Tetragonal Gd2Ge3N4O3 from first principles

The starting structure is that of Y2Si3N4O3 (P-421m), with Y replaced by Gd, and Si replaced by Ge.

Method
VASP relaxed the atoms and the lattice in PBE+U, with PBE PAW potentials (N, O, Ge_d, Gd), a 520 eV cutoff, Gaussian smearing of 0.05 eV, U = 6 eV on Gd f and 3×3×5 k-points along the computed cell's own vectors. The spins are collinear and spin–orbit coupling is left out, so no moment has an orbital part. An atom's moment is the part within a sphere round it, so the atoms' moments needn't add up to the cell's. In a test, a search of spin orders like the one below ended with antiparallel spins for three in four known antiferromagnets, and with parallel ones for seven in eight ferromagnets.

Computing times, on virtual CPUs of a shared Intel Xeon server
Method | k-points | Work | Runs | Total CPU time
PBE+U (VASP) | 3×3×5 | 1 cell of 24 atoms, relaxed | 4 | 2.8 h
A total includes any relaxation, mostly from another method's geometry, and further runs for band edges, spin states, other properties or references, whose cells and meshes can differ.

The PBE+U formation energy is against the pure elements, each relaxed by the same method. It includes the fitted corrections of Wang et al. (2021) that the Materials Project uses: −0.361 eV for each N and −0.687 eV for each O. In a test on known compounds, such values lay typically 0.05 eV per atom from measured enthalpies, and over 0.18 in one case of ten. It doesn't show whether the crystal is stable against other compounds.

Structure
The crystal is tetragonal (P-421m). Its 24-atom cell in extended XYZ format, in Å:
24
Lattice="7.9592 0 0 0 7.9592 0 0 0 5.1722" pbc="T T T"
N 5.295 3.365 4.02
N 2.664 4.594 4.02
N 3.365 2.664 1.153
N 4.594 5.295 1.153
N 7.345 1.316 4.02
N 6.644 7.345 1.153
N 1.316 0.614 1.153
N 0.614 6.644 4.02
O 6.917 2.937 1.52
O 5.022 6.917 3.652
O 3.98 0 1.044
O 0 3.98 4.128
O 1.042 5.022 1.52
O 2.937 1.042 3.652
Ge 6.778 2.798 4.905
Ge 5.161 6.778 0.267
Ge 2.798 1.182 0.267
Ge 1.182 5.161 4.905
Ge 3.98 3.98 0
Ge 0 0 0
Gd 5.323 1.343 2.609
Gd 6.616 5.323 2.563
Gd 1.343 2.636 2.563
Gd 2.636 6.616 2.609

Spin moments in μB, in the same order of atoms:
PBE+U: −0.02 −0.02 −0.02 −0.02 −0.02 −0.02 −0.02 −0.02 −0.02 −0.02 −0.01 −0.01 −0.02 −0.02 0.00 0.00 0.00 0.00 0.00 0.00 6.85 6.85 6.85 6.85

Results
Property | Method and value
Net spin moment of the 24-atom cell | PBE+U gives 28.00 μB
Formation energy | PBE+U gives −1.628 eV/atom
Volume | PBE+U gives 13.65 Å³ per atom

In PBE+U the state given has parallel spins, and a gap at the computed k-points. Its spins started with sizes of 7 μB on Gd. The crystal was first relaxed from a start with parallel spins, and two other patterns of signs were then tried at that geometry. The first state is the one given. The nearest other had antiparallel spins that cancel, and lay within 1 meV per atom of Gd of it, above or below. So small a difference leaves the true order open. The relaxation kept the symmetry of the atoms and their starting spins. Any distortions of under 0.02 Å were then averaged out.